Relaxed structures: ZnS

In ZnS, one Zn atom in 16 (site 2 of 2) was replaced by Zr or Hf. All runs used one cell of 32 atoms, in which the atoms and the lattice relaxed.

Zr substituting for Zn (site 2 of 2) in ZnS (P63mc), 1 in 16, spin-polarized, relaxed in r2SCAN:
{"group": "P3m1", "cell": {"a": 7.676, "c": 12.578}, "sites": [["S", "1a", 0, 0, 0.4564], ["S", "1b", "1/3", "2/3", 0.188], ["S", "1b", "1/3", "2/3", 0.6862], ["S", "1c", "2/3", "1/3", 0.934], ["S", "3d", 0.1672, 0.3344, 0.937], ["S", "3d", 0.3348, 0.1674, 0.6898], ["S", "3d", 0.35, 0.175, 0.1812], ["S", "3d", 0.5003, 0.0005, 0.4371], ["Zn", "1b", "1/3", "2/3", 0.0006], ["Zn", "1b", "1/3", "2/3", 0.4997], ["Zn", "1c", "2/3", "1/3", 0.7498], ["Zn", "3d", 0.1672, 0.3345, 0.7499], ["Zn", "3d", 0.336, 0.168, 0.9949], ["Zn", "3d", 0.3389, 0.1695, 0.5042], ["Zn", "3d", 0.5002, 0.0004, 0.2497], ["Zr", "1a", 0, 0, 0.2539]]}

Zr substituting for Zn (site 2 of 2) in ZnS (P63mc), 1 in 16, spin-polarized, relaxed in PBEsol:
{"group": "P3m1", "cell": {"a": 7.624, "c": 12.49}, "sites": [["S", "1a", 0, 0, 0.4576], ["S", "1b", "1/3", "2/3", 0.1873], ["S", "1b", "1/3", "2/3", 0.6861], ["S", "1c", "2/3", "1/3", 0.9351], ["S", "3d", 0.1672, 0.3344, 0.9367], ["S", "3d", 0.3351, 0.1675, 0.6895], ["S", "3d", 0.3461, 0.1731, 0.1818], ["S", "3d", 0.5001, 0.0002, 0.4366], ["Zn", "1b", "1/3", "2/3", 0.0001], ["Zn", "1b", "1/3", "2/3", 0.4998], ["Zn", "1c", "2/3", "1/3", 0.7506], ["Zn", "3d", 0.0001, 0.5001, 0.2493], ["Zn", "3d", 0.1671, 0.3343, 0.7495], ["Zn", "3d", 0.3348, 0.1674, 0.9949], ["Zn", "3d", 0.3405, 0.1703, 0.5037], ["Zr", "1a", 0, 0, 0.257]]}

Hf substituting for Zn (site 2 of 2) in ZnS (P63mc), 1 in 16, spin-polarized, relaxed in r2SCAN:
{"group": "P3m1", "cell": {"a": 7.668, "c": 12.562}, "sites": [["Hf", "1a", 0, 0, 0.2516], ["S", "1a", 0, 0, 0.4511], ["S", "1b", "1/3", "2/3", 0.1879], ["S", "1b", "1/3", "2/3", 0.6867], ["S", "1c", "2/3", "1/3", 0.9345], ["S", "3d", 0.1671, 0.3343, 0.9372], ["S", "3d", 0.3343, 0.1671, 0.6893], ["S", "3d", 0.3462, 0.1731, 0.1826], ["S", "3d", 0.5002, 0.0004, 0.4375], ["Zn", "1b", "1/3", "2/3", 0.0006], ["Zn", "1b", "1/3", "2/3", 0.5002], ["Zn", "1c", "2/3", "1/3", 0.7496], ["Zn", "3d", 0.0003, 0.5002, 0.2504], ["Zn", "3d", 0.1672, 0.3343, 0.75], ["Zn", "3d", 0.3357, 0.1679, 0.9954], ["Zn", "3d", 0.3378, 0.1689, 0.5035]]}

Hf substituting for Zn (site 2 of 2) in ZnS (P63mc), 1 in 16, spin-polarized, relaxed in PBEsol:
{"group": "P3m1", "cell": {"a": 7.616, "c": 12.48}, "sites": [["Hf", "1a", 0, 0, 0.2541], ["S", "1a", 0, 0, 0.4515], ["S", "1b", "1/3", "2/3", 0.1871], ["S", "1b", "1/3", "2/3", 0.6867], ["S", "1c", "2/3", "1/3", 0.9356], ["S", "3d", 0.0001, 0.5001, 0.437], ["S", "3d", 0.1671, 0.3343, 0.9369], ["S", "3d", 0.3344, 0.1672, 0.6891], ["S", "3d", 0.3435, 0.1717, 0.183], ["Zn", "1b", "1/3", "2/3", 0], ["Zn", "1b", "1/3", "2/3", 0.5004], ["Zn", "1c", "2/3", "1/3", 0.7505], ["Zn", "3d", 0.0021, 0.5011, 0.2504], ["Zn", "3d", 0.1671, 0.3343, 0.7498], ["Zn", "3d", 0.3345, 0.1672, 0.9952], ["Zn", "3d", 0.3396, 0.1698, 0.5033]]}
